Relaxed structures: WVC2

In WVC2, every C atom was replaced by B, Si or Ge. Each began in the structure of WVC2, and the atoms and the lattice relaxed within its symmetry.

WVC2 (Pmm2), relaxed in LDA (VASP):
{"group": "Pmm2", "cell": {"a": 2.746, "b": 2.839, "c": 4.905}, "sites": [["C", "1a", 0, 0, 0.6743], ["C", "1b", 0, 0.5, 0.1598], ["V", "1c", 0.5, 0, 0.0018], ["W", "1d", 0.5, 0.5, 0.4974]]}

WVC2 (Pmm2), relaxed in TPSS (VASP):
{"group": "Pmm2", "cell": {"a": 2.777, "b": 2.866, "c": 4.959}, "sites": [["C", "1a", 0, 0, 0.673], ["C", "1b", 0, 0.5, 0.161], ["V", "1c", 0.5, 0, 0.0021], ["W", "1d", 0.5, 0.5, 0.4973]]}

WVGe2 (Pmm2), relaxed in LDA (VASP):
{"group": "Pmm2", "cell": {"a": 3.007, "b": 3.784, "c": 5.096}, "sites": [["Ge", "1a", 0, 0, 0.3241], ["Ge", "1c", 0.5, 0, 0.8453], ["V", "1b", 0, 0.5, 0.9973], ["W", "1d", 0.5, 0.5, 0.5001]]}

WVGe2 (Pmm2), relaxed in TPSS (VASP):
{"group": "Pmm2", "cell": {"a": 2.993, "b": 3.903, "c": 5.097}, "sites": [["Ge", "1a", 0, 0, 0.3267], ["Ge", "1c", 0.5, 0, 0.8421], ["V", "1b", 0, 0.5, 0.9982], ["W", "1d", 0.5, 0.5, 0.4997]]}

WVB2 (Pmm2), held on the lattice of WVC2, relaxed in PBE (GPAW):
{"group": "Pmm2", "cell": {"a": 2.778, "b": 2.88, "c": 4.981}, "sites": [["B", "1a", 0, 0, 0.6866], ["B", "1b", 0, 0.5, 0.1389], ["V", "1c", 0.5, 0, 0.0121], ["W", "1d", 0.5, 0.5, 0.4958]]}
